Relaxed structures from a DFT study of interstitial Ta in AlF3 (R-3c)

They can include metastable forms and reference structures, such as a clean host or a free molecule. Learned potentials proposed many of the starting structures, and made any amorphous part.

A periodic cell (Al16F48Ta, charge +3), relaxed in HSE06:
65
Lattice="-4.884 -8.4593 0 -9.768 0 0 -4.884 -2.8198 -8.323" pbc="T T T"
Al -14.676 -11.186 -8.274
Al -17.01 -7.084 -8.273
Al -12.29 -7.114 -8.275
Al -4.89 -2.821 -8.292
F -8.777 -7.327 -7.363
F -11.732 -5.665 -7.362
F -8.816 -3.934 -7.362
F -14.121 -9.836 -7.292
F -16.119 -8.24 -7.292
F -13.737 -7.307 -7.293
F -9.403 -9.87 -7.2
F -13.621 -3.85 -7.202
F -6.3 -3.207 -7.203
F -11.265 -8.14 -7.136
F -6.866 -5.683 -7.134
F -11.194 -3.101 -7.136
Al -14.658 -8.46 -6.319
Al -9.697 -8.377 -6.299
Al -12.182 -4.342 -6.301
Al -7.445 -4.205 -6.3
F -8.188 -8.781 -5.33
F -13.286 -5.444 -5.331
F -7.847 -2.696 -5.332
F -15.534 -9.627 -5.245
F -13.209 -8.635 -5.246
F -15.23 -7.117 -5.246
F -10.103 -7.096 -5.161
F -8.348 -5.196 -5.157
F -10.87 -4.627 -5.16
F -10.667 -9.687 -4.992
F -5.82 -4.391 -4.994
F -12.832 -2.84 -4.992
Al -12.514 -9.783 -4.161
Al -16.877 -9.657 -4.16
Al -14.585 -5.939 -4.16
Al -9.774 -5.641 -4.109
Ta -4.889 -2.823 -4.015
F -4.152 -4.477 -3.257
F -6.694 -2.631 -3.259
F -3.825 -1.353 -3.258
F -11.811 -8.581 -3.053
F -6.728 -8.322 -3.135
F -13.62 -6.938 -3.136
F -8.682 -6.661 -3.12
F -11.204 -6.079 -3.121
F -6.212 -5.935 -3.055
F -9.44 -4.187 -3.118
F -11.303 -2.408 -3.053
F -8.977 -1.664 -3.137
Al -12.2 -7.079 -2.025
Al -7.315 -7.022 -2.025
Al -9.808 -2.821 -2.024
Al -4.89 -2.821 -1.443
F -8.386 -8.16 -1.087
F -12.649 -5.582 -1.089
F -8.286 -3.179 -1.088
F -13.215 -8.095 -0.956
F -5.927 -7.393 -0.957
F -10.793 -7.34 -0.974
F -7.793 -5.673 -0.975
F -10.736 -3.907 -0.971
F -10.179 -1.432 -0.958
F -5.865 -4.098 -0.923
F -3.296 -3.026 -0.921
F -5.509 -1.339 -0.923

A periodic cell (Al16F48Ta, charge +5), relaxed in DD-RSH-CAM:
65
Lattice="-4.884 -8.4593 0 -9.768 0 0 -4.884 -2.8198 -8.323" pbc="T T T"
Al -7.348 -7.088 -8.294
Al -9.846 -2.877 -8.317
Al -19.338 -11.168 -8.123
Al -12.179 -7.143 -8.042
F -6.246 -3.294 -7.507
F -14.355 -9.86 -7.393
F -8.782 -7.58 -7.393
F -11.763 -5.66 -7.364
F -13.611 -4.001 -7.391
F -11.236 -3.243 -7.362
F -16.079 -8.041 -7.304
F -13.681 -7.378 -7.315
F -11.159 -8.201 -7.231
F -7.155 -5.684 -7.161
F -8.768 -3.846 -7.235
F -9.339 -9.953 -7.011
Al -14.746 -8.471 -6.305
Al -12.189 -4.244 -6.32
Al -7.264 -4.156 -6.332
Al -9.724 -8.465 -6.189
F -7.573 -2.642 -5.457
F -9.99 -6.946 -5.351
F -15.728 -9.53 -5.285
F -13.316 -8.752 -5.33
F -13.118 -5.313 -5.285
F -10.763 -4.565 -5.269
F -5.844 -4.596 -5.302
F -12.657 -2.86 -5.337
F -8.348 -8.759 -5.176
F -15.037 -7.044 -5.211
F -10.806 -9.34 -5.047
F -8.174 -4.84 -4.725
Al -17.16 -9.932 -4.366
Al -12.367 -9.744 -4.343
Al -9.984 -5.687 -4.255
Al -14.495 -5.649 -4.317
F -6.742 -3.045 -3.281
F -8.902 -1.882 -3.311
F -6.928 -8.535 -3.237
F -11.23 -6.173 -3.232
F -6.28 -5.826 -3.165
F -4.525 -4.197 -3.2
F -11.355 -2.488 -3.224
F -3.908 -1.795 -3.218
F -12.047 -8.609 -3.071
F -13.647 -6.626 -3.113
F -8.705 -6.27 -3.098
F -9.594 -4.21 -3.064
Ta -7.639 -4.642 -2.705
Al -10.019 -2.668 -2.175
Al -12.23 -7.101 -2.083
Al -4.697 -2.849 -2.109
Al -6.813 -8.39 -1.606
F -8.402 -3.285 -1.387
F -6.172 -4.036 -1.276
F -10.438 -1.146 -1.341
F -10.779 -7.589 -1.168
F -12.417 -5.637 -1.103
F -5.295 -1.578 -1.108
F -8.342 -8.33 -1.01
F -13.255 -8.052 -0.979
F -7.826 -5.535 -1.021
F -10.83 -3.59 -0.964
F -3.476 -3.27 -1.03
F -5.793 -7.305 -0.864

A periodic cell (Al16F48Ta, charge +4, net moment 1 μB), relaxed in DD-RSH-CAM:
65
Lattice="-4.884 -8.4593 0 -9.768 0 0 -4.884 -2.8198 -8.323" pbc="T T T"
Al -19.497 -11.254 -8.271
Al -17.091 -7.124 -8.31
Al -12.197 -6.958 -8.246
F -11.146 -8.074 -7.384
F -13.561 -7.593 -7.388
F -11.198 -3.255 -7.355
F -9.4 -9.891 -7.258
F -16.014 -8.054 -7.311
F -6.948 -5.672 -7.26
F -13.649 -3.85 -7.257
F -8.754 -3.835 -7.334
F -14.359 -9.943 -7.221
F -8.695 -7.489 -7.236
F -11.882 -5.619 -7.235
F -6.273 -3.161 -7.207
Al -7.351 -4.23 -6.48
Al -14.676 -8.488 -6.278
Al -9.787 -8.518 -6.276
Al -12.218 -4.158 -6.289
F -14.881 -6.981 -5.283
F -10.918 -9.528 -5.215
F -15.762 -9.344 -5.175
F -13.317 -8.914 -5.198
F -10.208 -7.113 -5.249
F -13.175 -5.165 -5.183
F -8.369 -5.199 -5.18
F -10.802 -4.605 -5.238
F -12.514 -2.794 -5.248
F -8.485 -8.887 -5.139
F -6.06 -4.638 -4.996
F -7.736 -3.051 -4.983
Al -10.034 -5.759 -4.271
Al -7.362 -9.882 -4.203
Al -14.393 -5.744 -4.177
Al -12.269 -9.751 -4.142
Ta -7.439 -4.537 -3.469
F -8.564 -6.389 -3.292
F -6.192 -6.133 -3.172
F -9.386 -4.194 -3.161
F -6.408 -2.737 -3.151
F -3.863 -1.942 -3.168
F -7.088 -8.486 -3.091
F -13.533 -6.761 -3.12
F -11.164 -6.088 -3.073
F -4.591 -4.347 -3.058
F -11.147 -2.365 -3.13
F -8.698 -1.846 -3.069
F -11.806 -8.52 -3.042
Al -7.275 -7.216 -1.998
Al -12.211 -7.1 -1.988
Al -4.769 -2.845 -2.004
Al -9.879 -2.683 -1.975
F -7.57 -5.416 -1.521
F -10.844 -3.806 -1.062
F -5.969 -3.757 -1.051
F -8.412 -3.231 -1.058
F -5.184 -1.382 -1.125
F -13.268 -8.091 -1.014
F -8.434 -7.91 -1
F -10.817 -7.434 -1.023
F -5.936 -7.408 -0.974
F -12.574 -5.665 -1.045
F -3.47 -3.254 -0.969
F -10.2 -1.333 -0.972
Al -9.834 -8.447 -0.009

A periodic cell (Al16F48Ta, charge +3, net moment 2 μB), relaxed in DD-RSH-CAM:
65
Lattice="-4.884 -8.4593 0 -9.768 0 0 -4.884 -2.8198 -8.323" pbc="T T T"
Al -14.633 -11.247 -8.29
Al -17.077 -7.071 -8.32
Al -12.237 -7.087 -8.282
F -14.616 -9.715 -7.465
F -7.319 -5.519 -7.487
F -13.259 -3.631 -7.518
F -8.722 -7.517 -7.329
F -11.13 -8.063 -7.211
F -13.553 -7.497 -7.211
F -11.908 -5.707 -7.206
F -8.354 -3.288 -7.233
F -9.532 -10.022 -6.963
F -16.027 -7.716 -7.031
F -10.808 -3.43 -7.024
F -5.849 -3.586 -6.913
Al -12.102 -4.277 -6.292
Al -14.628 -8.472 -6.247
Al -9.736 -8.308 -6.201
Al -7.422 -4.353 -6.23
F -13.232 -9.265 -5.39
F -8.761 -4.942 -5.35
F -13.694 -4.779 -5.364
F -12.548 -2.715 -5.313
F -15.681 -9.413 -5.169
F -8.35 -8.823 -5.159
Ta -4.886 -2.82 -5.154
F -10.073 -7.006 -5.134
F -6.303 -5.257 -5.145
F -10.729 -9.4 -4.989
F -14.58 -7.23 -4.966
F -7.067 -2.96 -4.956
F -11.196 -4.823 -4.917
Al -16.985 -9.759 -4.107
Al -4.953 -5.781 -4.078
Al -9.799 -5.62 -4.063
Al -12.313 -9.796 -4.019
F -5.062 -4.034 -3.399
F -3.93 -1.978 -3.354
F -12.218 -8.26 -3.27
F -8.425 -6.427 -3.284
F -13.316 -6.059 -3.105
F -9.502 -4.197 -3.106
F -11.201 -2.382 -3.088
F -8.773 -1.879 -3.108
F -7.048 -8.481 -2.986
F -5.993 -6.282 -2.805
F -10.862 -6.25 -2.834
F -6.301 -2.037 -2.8
Al -12.203 -7.01 -2.021
Al -7.363 -7.04 -1.99
Al -9.795 -2.859 -2.026
Al -4.947 -2.818 -1.928
F -3.52 -3.567 -1.298
F -8.666 -7.88 -1.214
F -13.598 -7.774 -1.224
F -11.131 -7.961 -0.978
F -7.641 -5.644 -0.986
F -10.835 -3.804 -0.993
F -5.976 -3.823 -0.986
F -8.401 -3.275 -1.001
F -10.087 -1.45 -0.992
F -12.295 -5.785 -0.792
F -4.849 -1.55 -0.778
F -6.24 -7.664 -0.681
Al -9.742 -0.046 -0.064

A periodic cell (Al16F48Ta, charge +2, net moment 1 μB), relaxed in DD-RSH-CAM:
65
Lattice="-4.884 -8.4593 0 -9.768 0 0 -4.884 -2.8198 -8.323" pbc="T T T"
Al -12.218 -7.036 -8.321
F -6.848 -5.653 -7.422
F -8.852 -3.921 -7.434
F -11.191 -3.25 -7.351
F -6.325 -3.039 -7.427
F -9.448 -9.813 -7.347
F -16.014 -8.031 -7.341
F -11.119 -7.976 -7.315
F -13.589 -7.515 -7.323
F -11.951 -5.613 -7.316
F -14.345 -9.909 -7.192
F -8.668 -7.437 -7.192
F -13.64 -3.751 -7.182
Al -7.343 -4.189 -6.75
Al -9.803 -8.478 -6.254
Al -14.675 -8.409 -6.257
Al -12.168 -4.225 -6.251
F -10.959 -9.49 -5.263
F -14.969 -6.923 -5.256
F -10.708 -4.724 -5.27
F -15.749 -9.311 -5.185
F -8.483 -8.968 -5.19
F -12.405 -2.845 -5.179
F -13.32 -8.607 -5.109
F -10.281 -7.205 -5.097
F -13.031 -5.284 -5.094
F -8.409 -5.739 -4.982
F -5.508 -4.507 -5.033
F -8.113 -2.493 -4.963
Al -7.332 -9.856 -4.18
Ta -7.324 -4.203 -4.234
Al -12.306 -9.588 -4.124
Al -9.935 -5.821 -4.122
Al -14.397 -5.702 -4.12
F -6.4 -5.944 -3.288
F -9.273 -4.141 -3.297
F -6.34 -2.554 -3.299
F -11.73 -8.379 -3.053
F -7.134 -8.412 -3.141
F -11.279 -5.937 -3.056
F -11.072 -2.29 -3.13
F -3.814 -1.942 -3.15
F -13.621 -6.778 -3.042
F -8.892 -6.623 -2.895
F -4.489 -4.349 -2.933
F -8.643 -1.643 -2.886
Al -7.376 -7.077 -2.036
Al -12.208 -7.027 -1.991
Al -4.828 -2.825 -2.034
Al -9.791 -2.731 -2.026
F -5.862 -7.469 -1.196
F -10.879 -3.848 -1.182
F -5.251 -1.317 -1.203
F -7.553 -5.624 -1.071
F -5.999 -3.701 -1.074
F -8.439 -3.312 -1.073
F -13.179 -8.095 -0.999
F -10.8 -7.335 -1.005
F -12.649 -5.651 -1.006
F -8.354 -8.024 -0.931
F -3.52 -3.201 -0.941
F -10.118 -1.419 -0.919
Al -14.591 -8.404 -0.027
Al -9.838 -8.407 -0.035
Al -12.218 -4.278 -0.025

A periodic cell (Al16F48Ta, charge +1, net moment 2 μB), relaxed in DD-RSH-CAM:
65
Lattice="-4.884 -8.4593 0 -9.768 0 0 -4.884 -2.8198 -8.323" pbc="T T T"
F -6.841 -5.651 -7.479
F -8.823 -3.922 -7.481
F -6.335 -3.07 -7.48
F -9.467 -9.825 -7.346
F -16.008 -8.02 -7.347
F -11.119 -7.973 -7.326
F -13.579 -7.519 -7.328
F -11.956 -5.616 -7.323
F -11.176 -3.26 -7.35
F -14.353 -9.894 -7.191
F -8.675 -7.453 -7.193
F -13.625 -3.757 -7.193
Al -7.333 -4.214 -6.699
Al -9.819 -8.48 -6.248
Al -14.668 -8.387 -6.247
Al -12.163 -4.234 -6.247
F -10.973 -9.49 -5.282
F -14.963 -6.881 -5.285
F -10.71 -4.729 -5.283
F -15.758 -9.284 -5.189
F -8.494 -8.974 -5.191
F -12.394 -2.838 -5.193
F -13.321 -8.579 -5.089
F -10.326 -7.218 -5.089
F -13.001 -5.302 -5.086
F -8.444 -5.819 -4.954
F -5.386 -4.375 -4.957
F -8.166 -2.449 -4.954
Al -7.333 -9.854 -4.186
Ta -7.328 -4.214 -4.217
Al -12.307 -9.622 -4.116
Al -9.931 -5.819 -4.117
Al -14.412 -5.661 -4.116
F -6.357 -6 -3.267
F -9.367 -4.168 -3.266
F -6.278 -2.477 -3.264
F -3.787 -1.951 -3.151
F -11.742 -8.382 -3.056
F -7.145 -8.42 -3.146
F -13.622 -6.771 -3.057
F -11.287 -5.949 -3.056
F -11.068 -2.276 -3.148
F -8.912 -6.639 -2.858
F -4.446 -4.37 -2.856
F -8.644 -1.635 -2.858
Al -7.362 -7.064 -2.06
Al -9.786 -2.763 -2.059
Al -4.85 -2.815 -2.06
Al -12.217 -7.034 -2
F -5.857 -7.482 -1.209
F -10.9 -3.858 -1.209
F -5.238 -1.3 -1.212
F -7.535 -5.621 -1.074
F -6.009 -3.683 -1.068
F -8.452 -3.332 -1.07
F -13.191 -8.093 -0.998
F -10.812 -7.347 -0.998
F -12.647 -5.66 -0.999
F -8.344 -7.995 -0.934
F -3.548 -3.198 -0.938
F -10.105 -1.445 -0.937
Al -14.607 -8.427 -0.033
Al -9.815 -8.407 -0.033
Al -12.228 -4.267 -0.033
Al -7.333 -4.214 -0.009

A periodic cell (Al16F48Ta, net moment 1 μB), relaxed in DD-RSH-CAM:
65
Lattice="-4.884 -8.4593 0 -9.768 0 0 -4.884 -2.8198 -8.323" pbc="T T T"
Al -9.78 -11.227 -8.319
Al -12.225 -7.021 -8.306
F -6.842 -5.632 -7.561
F -8.906 -3.968 -7.588
F -15.97 -8.013 -7.354
F -11.098 -8.036 -7.379
F -11.257 -3.241 -7.397
F -9.433 -9.874 -7.278
F -13.543 -7.573 -7.285
F -8.651 -7.508 -7.264
F -6.371 -3.131 -7.344
F -14.384 -9.948 -7.19
F -11.914 -5.648 -7.236
F -13.674 -3.793 -7.243
Al -7.493 -4.306 -6.721
Al -9.786 -8.496 -6.263
Al -12.248 -4.196 -6.261
Al -14.648 -8.447 -6.232
F -10.929 -9.486 -5.255
F -10.267 -7.149 -5.263
F -10.89 -4.608 -5.263
F -15.766 -9.326 -5.201
F -8.486 -8.932 -5.151
F -14.807 -7.013 -5.218
F -12.504 -2.771 -5.231
F -13.285 -8.789 -5.13
F -13.138 -5.215 -5.118
F -5.643 -4.607 -5.078
F -7.363 -6.418 -5.033
F -8.058 -2.635 -4.811
Al -9.889 -5.757 -4.328
Ta -7.656 -4.622 -4.301
Al -7.325 -9.84 -4.158
Al -12.25 -9.721 -4.064
Al -14.498 -5.676 -4.122
F -6.274 -2.436 -3.184
F -11.045 -2.306 -3.163
F -7.03 -8.473 -3.057
F -11.729 -8.37 -3.096
F -13.574 -6.712 -3.085
F -11.191 -5.973 -3.137
F -3.778 -1.908 -3.116
F -6.231 -6.034 -3.032
F -4.503 -4.293 -2.985
F -8.857 -6.817 -2.921
F -9.1 -3.913 -2.944
F -8.642 -1.508 -2.807
Al -12.187 -7.013 -2.067
Al -4.888 -2.804 -2.085
Al -7.384 -7.073 -2.035
Al -9.752 -2.661 -1.985
F -10.872 -3.82 -1.196
F -5.29 -1.288 -1.237
F -12.591 -5.632 -1.067
F -7.652 -5.567 -1.088
F -6.023 -3.693 -1.058
F -13.247 -8.018 -1.01
F -5.939 -7.426 -1.043
F -10.826 -7.329 -1.019
F -3.574 -3.234 -0.981
F -8.364 -7.997 -0.899
F -10.219 -1.349 -0.949
F -8.471 -3.122 -0.822
Al -9.871 -8.411 -0.067
Al -12.196 -4.271 -0.063

A periodic cell (Al16F48Ta, charge -1), relaxed in DD-RSH-CAM:
65
Lattice="-4.884 -8.4593 0 -9.768 0 0 -4.884 -2.8198 -8.323" pbc="T T T"
Al -17.016 -7.147 -8.252
Al -4.899 -2.824 -8.276
Al -9.804 -2.799 -8.248
F -11.182 -8.04 -7.389
F -11.803 -5.641 -7.417
F -13.559 -3.931 -7.421
F -14.257 -9.896 -7.262
F -15.963 -8.182 -7.339
F -8.587 -7.694 -7.277
F -13.618 -7.463 -7.312
F -8.685 -3.86 -7.34
F -9.36 -9.991 -7.196
F -6.966 -5.764 -7.153
F -6.245 -3.352 -7.225
F -11.133 -3.227 -7.1
Al -14.615 -8.483 -6.268
Al -12.245 -4.401 -6.305
Al -7.378 -4.292 -6.235
Al -9.04 -8.573 -5.833
F -13.334 -5.518 -5.432
F -7.841 -2.881 -5.27
F -11.039 -9.659 -5.249
F -15.607 -9.553 -5.213
F -13.295 -8.848 -5.218
F -9.961 -7.17 -5.209
F -15.033 -7.145 -5.208
F -8.464 -5.217 -5.206
F -10.931 -4.842 -5.182
F -6.007 -4.704 -5.188
F -12.881 -3.202 -5.249
F -7.584 -7.888 -5.066
Al -14.659 -5.756 -4.234
Al -9.777 -5.753 -4.152
Ta -4.551 -2.17 -4.191
Al -7.511 -1.459 -4.19
Al -7.185 -9.522 -4.054
F -4.433 -4.285 -3.486
F -9.873 -8.925 -3.336
F -6.493 -2.512 -3.257
F -8.846 -1.908 -3.18
F -12.175 -8.56 -3.063
F -13.588 -6.627 -3.144
F -8.627 -6.59 -3.092
F -11.119 -6.267 -3.13
F -6.2 -6.056 -3.058
F -9.576 -4.309 -3.102
F -11.142 -2.379 -3.093
F -6.724 -8.405 -2.836
Al -12.247 -7.112 -2.081
Al -9.81 -2.85 -2.067
Al -7.307 -7.003 -1.99
Al -4.697 -2.683 -1.744
F -12.471 -5.618 -1.117
F -7.721 -5.598 -1.08
F -5.896 -3.816 -1.135
F -8.388 -3.269 -1.079
F -13.357 -7.968 -1.028
F -8.454 -8.009 -1.02
F -10.92 -7.526 -0.953
F -10.819 -3.795 -0.969
F -10.102 -1.393 -1.046
F -6.015 -7.406 -0.836
F -5.366 -1.411 -0.799
F -3.469 -3.258 -0.719
Al -7.278 -4.27 -0.022

A periodic cell (Al16F48Ta, charge -2, net moment 1 μB), relaxed in DD-RSH-CAM:
65
Lattice="-4.884 -8.4593 0 -9.768 0 0 -4.884 -2.8198 -8.323" pbc="T T T"
Al -19.442 -11.194 -8.258
Al -12.165 -6.959 -8.271
Al -9.695 -2.884 -8.287
Al -16.979 -7.042 -8.238
F -14.238 -9.835 -7.354
F -9.518 -9.755 -7.294
F -11.07 -7.887 -7.257
F -13.533 -7.471 -7.27
F -8.623 -7.483 -7.258
F -6.221 -3.274 -7.343
F -15.986 -8.022 -7.224
F -11.84 -5.585 -7.249
F -6.999 -5.614 -7.192
F -13.465 -3.659 -7.244
F -11.031 -3.202 -7.168
F -8.631 -3.707 -7.068
Al -14.642 -8.499 -6.202
Al -9.743 -8.384 -6.21
Al -12.115 -4.194 -6.219
Al -7.224 -4.168 -6.167
F -15.572 -9.481 -5.262
F -13.187 -5.286 -5.34
F -10.951 -9.112 -5.151
F -8.496 -9.023 -5.21
F -13.238 -8.799 -5.206
F -14.882 -7.04 -5.167
F -9.871 -6.957 -5.176
F -5.928 -4.786 -5.212
F -10.75 -4.713 -5.197
F -7.564 -2.702 -5.244
F -4.953 -2.669 -5.223
F -8.3 -5.073 -5.08
F -12.334 -2.946 -5.062
Al -12.287 -9.785 -4.17
Al -14.496 -5.599 -4.194
Al -3.809 -2.081 -4.191
Al -9.679 -5.564 -4.115
F -4.293 -4.215 -3.334
F -6.508 -2.429 -3.174
F -8.814 -1.78 -3.161
F -11.925 -8.423 -3.082
F -13.454 -6.582 -3.128
F -8.564 -6.416 -3.055
F -11.027 -6.097 -3.105
F -6.077 -5.962 -3.079
F -9.499 -4.147 -3.082
F -7.022 -8.324 -2.943
F -11.235 -2.383 -2.648
Al -7.147 -6.857 -2.08
Al -12.125 -7.009 -2.039
Al -9.722 -2.766 -1.995
Ta -3.215 -1.364 -1.842
Al -5.617 -2.012 -1.709
F -13.264 -7.805 -0.973
F -8.225 -7.782 -1.007
F -10.764 -7.436 -1.007
F -5.853 -7.407 -0.995
F -12.37 -5.563 -1.043
F -7.459 -5.516 -1.016
F -5.92 -3.616 -0.96
F -8.362 -3.299 -1.043
F -6.993 -1.339 -1.039
F -3.269 -3.234 -0.945
F -9.913 -1.335 -0.942
F -10.643 -3.781 -0.817

A periodic cell (Al16F48Ta, charge -3), relaxed in DD-RSH-CAM:
65
Lattice="-4.884 -8.4593 0 -9.768 0 0 -4.884 -2.8198 -8.323" pbc="T T T"
Al -19.456 -11.189 -8.262
Al -12.14 -6.931 -8.295
Al -16.968 -7.057 -8.242
F -14.238 -9.861 -7.334
F -9.518 -9.76 -7.289
F -11.053 -7.874 -7.28
F -13.507 -7.493 -7.286
F -6.232 -3.268 -7.339
F -15.972 -8.043 -7.241
F -8.606 -7.488 -7.243
F -11.853 -5.575 -7.228
F -6.967 -5.634 -7.172
F -13.488 -3.665 -7.242
F -11.046 -3.198 -7.174
F -8.658 -3.745 -7.025
Al -14.629 -8.523 -6.219
Al -9.743 -8.375 -6.216
Al -12.123 -4.165 -6.201
Al -7.232 -4.18 -6.168
F -15.573 -9.474 -5.261
F -13.184 -5.278 -5.32
F -7.569 -2.704 -5.253
F -10.973 -9.097 -5.188
F -8.485 -8.996 -5.244
F -13.243 -8.81 -5.2
F -14.872 -7.04 -5.206
F -9.899 -6.937 -5.192
F -5.917 -4.776 -5.222
F -10.75 -4.682 -5.172
F -4.958 -2.641 -5.178
F -8.288 -5.093 -5.061
F -12.383 -2.916 -5.063
Al -12.275 -9.796 -4.168
Al -14.509 -5.623 -4.193
Al -9.683 -5.568 -4.106
Al -3.857 -1.988 -4.112
F -4.325 -4.293 -3.289
F -6.545 -2.466 -3.179
F -8.818 -1.774 -3.161
F -11.943 -8.42 -3.101
F -13.473 -6.629 -3.131
F -8.584 -6.429 -3.053
F -11.047 -6.088 -3.111
F -6.111 -5.99 -3.118
F -9.468 -4.157 -3.07
F -6.964 -8.313 -2.942
F -11.209 -2.406 -2.678
Al -7.163 -6.872 -2.078
Al -12.128 -7.025 -2.037
Al -9.722 -2.765 -1.997
Al -5.534 -1.971 -1.788
Ta -3.213 -1.378 -1.826
F -7.447 -5.476 -1.059
F -6.942 -1.339 -1.077
F -13.262 -7.833 -0.969
F -8.179 -7.733 -0.953
F -10.785 -7.395 -0.982
F -5.828 -7.37 -0.991
F -12.391 -5.584 -1.04
F -5.923 -3.591 -0.963
F -8.372 -3.259 -1.02
F -3.246 -3.27 -0.911
F -9.945 -1.33 -0.943
F -10.624 -3.805 -0.821
Al -4.807 -0.094 -0.011

A periodic cell (Al16F48Ta, charge +3), relaxed in DD-RSH-CAM:
65
Lattice="-4.884 -8.4593 0 -9.768 0 0 -4.884 -2.8198 -8.323" pbc="T T T"
Al -14.674 -11.184 -8.271
Al -17.009 -7.086 -8.27
Al -12.292 -7.113 -8.271
Al -4.89 -2.821 -8.298
F -8.736 -7.439 -7.386
F -11.849 -5.644 -7.384
F -8.74 -3.843 -7.384
F -14.214 -9.838 -7.279
F -16.073 -8.158 -7.28
F -13.689 -7.388 -7.281
F -9.534 -9.869 -7.207
F -13.555 -3.737 -7.208
F -6.235 -3.32 -7.21
F -11.224 -8.041 -7.115
F -6.974 -5.697 -7.113
F -11.128 -3.186 -7.116
Al -14.658 -8.46 -6.301
Al -9.694 -8.386 -6.3
Al -12.191 -4.339 -6.301
Al -7.439 -4.199 -6.3
F -8.236 -8.878 -5.35
F -7.739 -2.689 -5.352
F -13.346 -5.354 -5.349
F -15.588 -9.556 -5.239
F -13.244 -8.717 -5.239
F -15.142 -7.106 -5.24
F -9.98 -7.096 -5.164
F -8.409 -5.089 -5.161
F -10.932 -4.733 -5.163
F -10.665 -9.663 -4.953
F -5.843 -4.4 -4.953
F -12.813 -2.856 -4.952
Al -12.502 -9.806 -4.158
Al -16.902 -9.655 -4.158
Al -14.571 -5.92 -4.158
Al -9.774 -5.641 -4.115
Ta -4.89 -2.82 -4.039
F -4.197 -4.476 -3.262
F -6.671 -2.594 -3.262
F -3.804 -1.392 -3.262
F -6.838 -8.295 -3.174
F -13.541 -6.857 -3.174
F -8.944 -1.773 -3.176
F -8.619 -6.533 -3.117
F -11.125 -6.197 -3.118
F -9.582 -4.196 -3.115
F -11.902 -8.603 -3.033
F -6.147 -6.002 -3.035
F -11.276 -2.319 -3.033
Al -12.194 -7.083 -2.031
Al -7.315 -7.015 -2.031
Al -9.814 -2.824 -2.031
Al -4.89 -2.821 -1.465
F -8.454 -8.063 -1.109
F -12.531 -5.571 -1.111
F -8.336 -3.287 -1.11
F -13.286 -7.978 -0.97
F -5.992 -7.512 -0.971
F -10.042 -1.428 -0.973
F -10.865 -7.435 -0.946
F -7.675 -5.688 -0.946
F -5.903 -4.011 -0.91
F -10.782 -3.797 -0.943
F -3.353 -3.103 -0.91
F -5.414 -1.348 -0.911

A periodic cell (Al16F48Ta, charge -3, net moment 2 μB), relaxed in DD-RSH-CAM:
65
Lattice="-4.884 -8.4593 0 -9.768 0 0 -4.884 -2.8198 -8.323" pbc="T T T"
Al -19.465 -11.196 -8.272
Al -12.146 -6.948 -8.298
Al -16.967 -7.093 -8.237
F -13.493 -7.682 -7.415
F -9.445 -9.775 -7.282
F -11.056 -7.94 -7.333
F -13.451 -3.675 -7.311
F -10.961 -3.396 -7.299
F -6.182 -3.29 -7.289
F -15.972 -8.068 -7.241
F -8.605 -7.478 -7.217
F -6.924 -5.658 -7.189
F -14.413 -9.979 -7.093
F -11.992 -5.687 -7.1
F -8.585 -3.774 -7.099
Al -14.639 -8.503 -6.18
Al -9.763 -8.377 -6.241
Al -7.225 -4.209 -6.173
Al -12.091 -4.149 -6.245
F -14.694 -6.904 -5.379
F -12.25 -2.749 -5.266
F -10.957 -9.185 -5.228
F -8.514 -8.933 -5.215
F -13.228 -8.812 -5.194
F -9.993 -6.951 -5.204
F -13.189 -5.033 -5.177
F -7.595 -2.738 -5.249
F -4.873 -2.727 -5.209
F -8.328 -5.141 -5.123
F -5.976 -4.782 -5.149
F -10.755 -4.655 -5.148
F -15.629 -9.171 -5.041
Al -12.273 -9.819 -4.181
Al -14.524 -5.613 -4.162
Al -3.749 -1.996 -4.242
Al -9.69 -5.577 -4.116
F -13.41 -6.634 -3.201
F -6.101 -6.276 -3.227
F -6.545 -2.487 -3.185
F -8.801 -1.771 -3.153
F -11.865 -8.426 -3.142
F -8.591 -6.48 -3.099
F -11.028 -6.07 -3.081
F -4.549 -4.372 -3.08
F -9.395 -4.177 -3.064
F -11.161 -2.468 -2.753
F -7.071 -8.371 -2.71
Al -12.126 -7.04 -2.051
Al -7.215 -6.847 -2.008
Al -9.703 -2.781 -2.003
Ta -3.191 -1.556 -1.907
Al -5.61 -1.951 -1.763
F -7.23 -5.249 -1.319
F -13.335 -7.839 -1.058
F -7.021 -1.304 -1.135
F -10.812 -7.416 -0.977
F -12.408 -5.622 -1.023
F -8.397 -3.227 -0.959
F -10.004 -1.336 -0.965
F -5.901 -7.348 -0.892
F -10.646 -3.827 -0.853
F -3.29 -3.341 -0.901
F -5.888 -3.432 -0.786
F -8.325 -7.17 -0.716
Al -9.525 -8.474 -0.089
